Relaxed structures: In4Al3P5Sb2

The amount of Ga in In4Al3P5Sb2 was varied, by putting it in place of one Al atom (site 3 of 3) in cells of 42 and 28 atoms. In each cell the atoms and the lattice relaxed.

In4Al3P5Sb2 (Cm), relaxed in PBEsol (our DFT code):
{"group": "Cm", "cell": {"a": 18.082, "b": 4.158, "c": 10.193, "beta": 111.81}, "sites": [["Al", "2a", 0.1378, 0, 0.4033], ["Al", "2a", 0.2086, 0.5, 0.1501], ["Al", "2a", 0.4413, 0, 0.3053], ["In", "2a", 0.002, 0, 0.0099], ["In", "2a", 0.062, 0.5, 0.7239], ["In", "2a", 0.2969, 0, 0.8565], ["In", "2a", 0.3497, 0.5, 0.552], ["P", "2a", 0.0761, 0.5, 0.9814], ["P", "2a", 0.202, 0.5, 0.3786], ["P", "2a", 0.3652, 0.5, 0.813], ["P", "2a", 0.4251, 0, 0.5259], ["P", "2a", 0.4996, 0.5, 0.2613], ["Sb", "2a", 0.1426, 0, 0.6637], ["Sb", "2a", 0.2912, 0, 0.125]]}

In4Al3P5Sb2 (Cm), relaxed in SG4 (VASP):
{"group": "Cm", "cell": {"a": 18.036, "b": 4.151, "c": 10.174, "beta": 111.77}, "sites": [["Al", "2a", 0.1375, 0, 0.4023], ["Al", "2a", 0.2085, 0.5, 0.1505], ["Al", "2a", 0.4421, 0, 0.3064], ["In", "2a", 0.002, 0, 0.0101], ["In", "2a", 0.0617, 0.5, 0.7245], ["In", "2a", 0.2972, 0, 0.8564], ["In", "2a", 0.3493, 0.5, 0.5508], ["P", "2a", 0.0763, 0.5, 0.9821], ["P", "2a", 0.2015, 0.5, 0.3785], ["P", "2a", 0.3654, 0.5, 0.8123], ["P", "2a", 0.425, 0, 0.5259], ["P", "2a", 0.4994, 0.5, 0.2613], ["Sb", "2a", 0.1425, 0, 0.6633], ["Sb", "2a", 0.2917, 0, 0.1256]]}

In4Al3P5Sb2 (Cm), relaxed in r2SCAN+D3(BJ)-ATM (our DFT code):
{"group": "Cm", "cell": {"a": 18.081, "b": 4.157, "c": 10.203, "beta": 111.75}, "sites": [["Al", "2a", 0.1377, 0, 0.4038], ["Al", "2a", 0.2085, 0.5, 0.1501], ["Al", "2a", 0.4408, 0, 0.3048], ["In", "2a", 0.0023, 0, 0.0106], ["In", "2a", 0.0619, 0.5, 0.7235], ["In", "2a", 0.297, 0, 0.8568], ["In", "2a", 0.3495, 0.5, 0.552], ["P", "2a", 0.0765, 0.5, 0.9814], ["P", "2a", 0.2016, 0.5, 0.3779], ["P", "2a", 0.3656, 0.5, 0.8134], ["P", "2a", 0.425, 0, 0.5251], ["P", "2a", 0.4998, 0.5, 0.262], ["Sb", "2a", 0.1429, 0, 0.6638], ["Sb", "2a", 0.291, 0, 0.1249]]}

Ga substituting for Al (site 3 of 3) in In4Al3P5Sb2 (Cm), 11.1% Ga, relaxed in HSE06 (our DFT code):
42
Lattice="-3.8096 0 9.4932 -9.069 -6.25 -0.0085 9.069 -6.25 0.0085" pbc="T T T"
In 0.007 -8.33 0.098
In -9.071 -6.25 0.089
In 0.007 -4.17 0.098
Sb 4.795 -8.34 1.186
Sb -4.269 -6.25 1.179
Sb 4.795 -4.16 1.186
Al -5.867 -8.329 1.42
Ga 3.231 -6.25 1.426
Al -5.867 -4.17 1.42
P -1.002 -8.334 2.483
P 8.065 -6.25 2.493
P -1.002 -4.166 2.483
Al -2.24 -10.418 2.893
Al -2.237 -6.25 2.893
Al -2.24 -2.082 2.893
P -6.847 -8.332 3.587
P 2.223 -6.25 3.592
P -6.847 -4.168 3.587
Al 0.959 -8.332 3.834
Al -8.113 -6.25 3.828
Al 0.959 -4.168 3.834
P -3.364 -10.418 4.989
P -3.357 -6.25 4.991
P -3.364 -2.082 4.989
In -4.827 -8.331 5.244
In -4.827 -4.168 5.244
In 4.234 -6.25 5.252
Sb 0.064 -8.338 6.303
Sb -9.006 -6.25 6.297
Sb 0.064 -4.162 6.303
In -1.627 -10.419 6.865
In -1.618 -6.25 6.869
In -1.627 -2.081 6.865
P -5.541 -8.332 7.724
P 3.522 -6.25 7.733
P -5.541 -4.168 7.724
In 2.12 -8.335 8.137
In -6.947 -6.25 8.129
In 2.12 -4.165 8.137
P -2.356 -10.418 9.311
P -2.347 -6.25 9.316
P -2.356 -2.082 9.311

Ga substituting for Al (site 3 of 3) in In4Al3P5Sb2 (Cm), 11.1% Ga, relaxed in PBEsol (our DFT code):
42
Lattice="-3.7982 0 9.4582 -9.0405 -6.2333 -0.008 9.0405 -6.2333 0.008" pbc="T T T"
In 0.005 -8.307 0.096
In -9.045 -6.233 0.085
In 0.005 -4.16 0.096
Sb 4.784 -8.315 1.185
Sb -4.247 -6.233 1.179
Sb 4.784 -4.152 1.185
Al -5.845 -8.307 1.415
Ga 3.227 -6.233 1.42
Al -5.845 -4.16 1.415
P -1.002 -8.313 2.471
P 8.039 -6.233 2.479
P -1.002 -4.154 2.471
Al -2.224 -10.391 2.887
Al -2.219 -6.233 2.889
Al -2.224 -2.076 2.887
P -6.828 -8.31 3.577
P 2.217 -6.233 3.572
P -6.828 -4.156 3.577
Al 0.961 -8.309 3.813
Al -8.084 -6.233 3.81
Al 0.961 -4.158 3.813
P -3.356 -10.39 4.973
P -3.35 -6.233 4.976
P -3.356 -2.076 4.973
In -4.815 -8.31 5.219
In 4.218 -6.233 5.226
In -4.815 -4.157 5.219
Sb 0.059 -8.31 6.278
Sb -8.984 -6.233 6.274
Sb 0.059 -4.157 6.278
In -1.63 -10.387 6.846
In -1.63 -2.079 6.846
In -1.628 -6.233 6.857
P -5.522 -8.31 7.69
P 3.511 -6.233 7.696
P -5.522 -4.157 7.69
In 2.115 -8.313 8.107
In -6.922 -6.233 8.097
In 2.115 -4.154 8.107
P -2.354 -10.39 9.281
P -2.34 -6.233 9.295
P -2.354 -2.077 9.281

Ga substituting for Al (site 3 of 3) in In4Al3P5Sb2 (Cm), 11.1% Ga, relaxed in r2SCAN (our DFT code):
42
Lattice="-3.8102 0 9.5065 -9.0755 -6.2545 -0.0106 9.0755 -6.2545 0.0106" pbc="T T T"
In 0.008 -8.335 0.101
In -9.077 -6.254 0.088
In 0.008 -4.174 0.101
Sb 4.798 -8.344 1.19
Sb -4.271 -6.254 1.181
Sb 4.798 -4.165 1.19
Al -5.871 -8.336 1.42
Ga 3.235 -6.254 1.429
Al -5.871 -4.173 1.42
P -1.004 -8.341 2.49
P 8.071 -6.254 2.502
P -1.004 -4.168 2.49
Al -2.242 -10.426 2.896
Al -2.238 -6.254 2.897
Al -2.242 -2.083 2.896
P -6.856 -8.338 3.587
P 2.222 -6.254 3.589
P -6.856 -4.171 3.587
Al 0.96 -8.338 3.838
Al -8.119 -6.254 3.833
Al 0.96 -4.171 3.838
P -3.365 -10.425 4.991
P -3.358 -6.254 4.994
P -3.365 -2.083 4.991
In -4.833 -8.338 5.248
In -4.833 -4.171 5.248
In 4.235 -6.254 5.256
Sb 0.068 -8.341 6.312
Sb -9.01 -6.254 6.305
Sb 0.068 -4.168 6.312
In -1.63 -10.424 6.876
In -1.624 -6.254 6.884
In -1.63 -2.085 6.876
P -5.538 -8.339 7.733
P 3.531 -6.254 7.742
P -5.538 -4.17 7.733
In -6.947 -6.254 8.14
In 2.126 -8.34 8.151
In 2.126 -4.168 8.151
P -2.353 -10.425 9.328
P -2.341 -6.254 9.338
P -2.353 -2.084 9.328

Ga substituting for Al (site 3 of 3) in In4Al3P5Sb2 (Cm), 11.1% Ga, relaxed in SG4 (VASP):
42
Lattice="-3.7863 0 9.442 -9.0162 -6.2226 -0.0096 9.0162 -6.2226 0.0096" pbc="T T T"
In 0.003 -8.293 0.098
In -9.022 -6.223 0.085
In 0.003 -4.152 0.098
Sb 4.777 -8.301 1.19
Sb -4.229 -6.223 1.182
Sb 4.777 -4.144 1.19
Al -5.832 -8.292 1.415
Ga 3.219 -6.223 1.421
Al -5.832 -4.153 1.415
P -1.003 -8.299 2.467
P 8.013 -6.223 2.476
P -1.003 -4.147 2.467
Al -2.21 -10.373 2.892
Al -2.204 -6.223 2.894
Al -2.21 -2.072 2.892
P -6.818 -8.296 3.569
P 2.206 -6.223 3.564
P -6.818 -4.149 3.569
Al 0.957 -8.294 3.798
Al -8.063 -6.223 3.794
Al 0.957 -4.151 3.798
P -3.348 -10.373 4.964
P -3.342 -6.223 4.967
P -3.348 -2.072 4.964
In -4.804 -8.296 5.197
In 4.203 -6.223 5.208
In -4.804 -4.149 5.197
Sb 0.06 -8.293 6.264
Sb -8.959 -6.223 6.259
Sb 0.06 -4.152 6.264
In -1.63 -10.369 6.839
In -1.63 -2.077 6.839
In -1.631 -6.223 6.851
P -5.498 -8.296 7.668
P 3.51 -6.223 7.678
P -5.498 -4.15 7.668
In 2.117 -8.299 8.093
In -6.896 -6.223 8.081
In 2.117 -4.146 8.093
P -2.345 -10.372 9.272
P -2.332 -6.223 9.287
P -2.345 -2.073 9.272

Ga substituting for Al (site 3 of 3) in In4Al3P5Sb2 (Cm), 11.1% Ga, relaxed in r2SCAN+D3(BJ)-ATM (our DFT code):
42
Lattice="-3.7937 0 9.4707 -9.0382 -6.2317 -0.0114 9.0382 -6.2317 0.0114" pbc="T T T"
In 0.006 -8.305 0.102
In -9.041 -6.232 0.088
In 0.006 -4.158 0.102
Sb 4.781 -8.313 1.187
Sb -4.251 -6.232 1.177
Sb 4.781 -4.15 1.187
Al -5.845 -8.306 1.415
Ga 3.224 -6.232 1.424
Al -5.845 -4.158 1.415
P -1.001 -8.31 2.481
P 8.037 -6.232 2.493
P -1.001 -4.153 2.481
Al -2.229 -10.388 2.886
Al -2.225 -6.232 2.887
Al -2.229 -2.075 2.886
P -6.829 -8.308 3.574
P 2.213 -6.232 3.576
P -6.829 -4.155 3.574
Al 0.958 -8.307 3.823
Al -8.084 -6.232 3.817
Al 0.958 -4.156 3.823
P -3.352 -10.387 4.972
P -3.346 -6.232 4.975
P -3.352 -2.076 4.972
In -4.815 -8.308 5.225
In 4.216 -6.232 5.234
In -4.815 -4.156 5.225
Sb 0.067 -8.308 6.287
Sb -8.973 -6.232 6.28
Sb 0.067 -4.155 6.287
In -1.625 -10.385 6.852
In -1.623 -6.232 6.861
In -1.625 -2.078 6.852
P -5.513 -8.308 7.702
P 3.52 -6.232 7.711
P -5.513 -4.155 7.702
In 2.118 -8.31 8.121
In -6.918 -6.232 8.109
In 2.118 -4.154 8.121
P -2.342 -10.387 9.295
P -2.331 -6.232 9.306
P -2.342 -2.076 9.295

Ga substituting for Al (site 3 of 3) in In4Al3P5Sb2 (Cm), 16.7% Ga, relaxed in HSE06 (our DFT code):
28
Lattice="0 -8.3345 -0.0001 9.0663 -2.0836 0.0086 -3.8084 4.1673 9.4964" pbc="T T T"
In 0.005 -4.171 0.098
In 0.005 0.004 0.099
Sb 4.795 -8.34 1.187
Sb 4.796 -4.161 1.187
Ga 3.229 -6.251 1.427
Al 3.196 -2.084 1.43
P 8.065 -6.251 2.492
P 8.062 -2.083 2.492
Al 6.827 -8.332 2.904
Al 6.828 -4.169 2.904
P 2.223 -6.251 3.593
P 2.219 -2.083 3.598
Al 0.958 -4.17 3.836
Al 0.957 0.003 3.836
P 5.706 -4.169 5
P 5.705 0.001 4.999
In 4.234 -6.25 5.256
In 4.239 -2.084 5.253
Sb 0.063 -4.168 6.304
Sb 0.065 0.001 6.305
In -1.624 -2.084 6.871
In -1.625 2.083 6.868
P 3.525 -6.249 7.737
P 3.526 -2.085 7.734
In 2.118 -4.166 8.14
In 2.121 -0.001 8.14
P -2.346 -2.083 9.32
P -2.356 2.084 9.314

Ga substituting for Al (site 3 of 3) in In4Al3P5Sb2 (Cm), 16.7% Ga, relaxed in PBEsol (our DFT code):
28
Lattice="-0.0001 -8.3105 -0.0002 9.0356 -2.0776 0.0079 -3.7961 4.1554 9.4617" pbc="T T T"
In 0.003 -4.161 0.095
In 0.003 0.006 0.095
Sb 4.783 -8.314 1.186
Sb 4.784 -4.151 1.186
Ga 3.224 -6.232 1.422
Al 3.187 -2.077 1.424
P 8.036 -6.233 2.478
P 8.031 -2.077 2.477
Al 6.812 -8.308 2.897
Al 6.814 -4.158 2.898
P 2.217 -6.233 3.575
P 2.209 -2.077 3.587
Al 0.96 -4.158 3.814
Al 0.957 0.004 3.814
P 5.684 -4.157 4.985
P 5.683 0.002 4.984
In 4.216 -6.232 5.23
In 4.223 -2.078 5.228
Sb 0.058 -4.154 6.278
Sb 0.061 -0.002 6.28
In -1.626 2.076 6.85
In -1.63 -2.078 6.856
P 3.512 -6.23 7.702
P 3.516 -2.079 7.699
In 2.111 -4.153 8.109
In 2.116 -0.001 8.111
P -2.337 -2.077 9.297
P -2.354 2.078 9.284

Ga substituting for Al (site 3 of 3) in In4Al3P5Sb2 (Cm), 16.7% Ga, relaxed in r2SCAN (our DFT code):
28
Lattice="-0.0001 -8.3406 -0.0001 9.0705 -2.0851 0.0106 -3.808 4.1704 9.5083" pbc="T T T"
In 0.006 -4.175 0.1
In 0.006 0.005 0.101
Sb 4.796 -8.345 1.19
Sb 4.797 -4.166 1.191
Ga 3.232 -6.255 1.43
Al 3.196 -2.085 1.433
P 8.067 -6.256 2.5
P 8.064 -2.084 2.5
Al 6.83 -8.338 2.908
Al 6.831 -4.173 2.909
P 2.222 -6.255 3.591
P 2.216 -2.085 3.599
Al 0.959 -4.173 3.84
Al 0.957 0.003 3.839
P 5.711 -4.172 5.005
P 5.708 0.001 5.004
In 4.234 -6.255 5.26
In 4.24 -2.086 5.259
Sb 0.066 -4.172 6.312
Sb 0.068 0.001 6.313
In -1.625 -2.085 6.883
In -1.628 2.085 6.879
P 3.533 -6.253 7.746
P 3.535 -2.087 7.744
In 2.122 -4.169 8.152
In 2.127 -0.001 8.153
P -2.339 -2.085 9.338
P -2.354 2.085 9.329

Ga substituting for Al (site 3 of 3) in In4Al3P5Sb2 (Cm), 16.7% Ga, relaxed in SG4 (VASP):
28
Lattice="0 -8.2976 -0.0003 9.0097 -2.0744 0.0097 -3.7834 4.1491 9.4456" pbc="T T T"
In 0.001 -4.155 0.097
In 0.002 0.007 0.098
Sb 4.775 -8.301 1.19
Sb 4.776 -4.145 1.191
Ga 3.215 -6.223 1.422
Al 3.175 -2.075 1.427
P 8.009 -6.224 2.476
P 8.004 -2.073 2.475
Al 6.802 -8.295 2.904
Al 6.803 -4.151 2.904
P 2.205 -6.223 3.566
P 2.194 -2.074 3.581
Al 0.956 -4.153 3.8
Al 0.953 0.005 3.8
P 5.668 -4.151 4.978
P 5.665 0.002 4.977
In 4.201 -6.222 5.212
In 4.209 -2.075 5.209
Sb 0.058 -4.15 6.264
Sb 0.061 0.002 6.267
In -1.628 -2.073 6.849
In -1.629 2.074 6.845
P 3.513 -6.221 7.683
P 3.514 -2.077 7.679
In 2.112 -4.148 8.094
In 2.118 -0.001 8.096
P -2.327 -2.074 9.287
P -2.347 2.074 9.276

Ga substituting for Al (site 3 of 3) in In4Al3P5Sb2 (Cm), 16.7% Ga, relaxed in r2SCAN+D3(BJ)-ATM (our DFT code):
28
Lattice="-0.0001 -8.3092 -0.0001 9.0338 -2.0772 0.0114 -3.7918 4.1547 9.4729" pbc="T T T"
In 0.005 -4.16 0.101
In 0.005 0.005 0.102
Sb 4.779 -8.314 1.188
Sb 4.78 -4.15 1.188
Ga 3.222 -6.231 1.426
Al 3.185 -2.077 1.428
P 8.034 -6.232 2.492
P 8.03 -2.077 2.491
Al 6.805 -8.306 2.899
Al 6.807 -4.157 2.9
P 2.212 -6.232 3.577
P 2.206 -2.077 3.587
Al 0.956 -4.158 3.825
Al 0.954 0.003 3.825
P 5.687 -4.156 4.987
P 5.684 0.001 4.985
In 4.215 -6.231 5.238
In 4.221 -2.078 5.236
Sb 0.065 -4.156 6.287
Sb 0.068 0.001 6.289
In -1.621 -2.077 6.859
In -1.625 2.077 6.855
P 3.522 -6.229 7.716
P 3.524 -2.079 7.713
In 2.114 -4.153 8.122
In 2.119 -0.001 8.123
P -2.328 -2.077 9.306
P -2.343 2.077 9.297
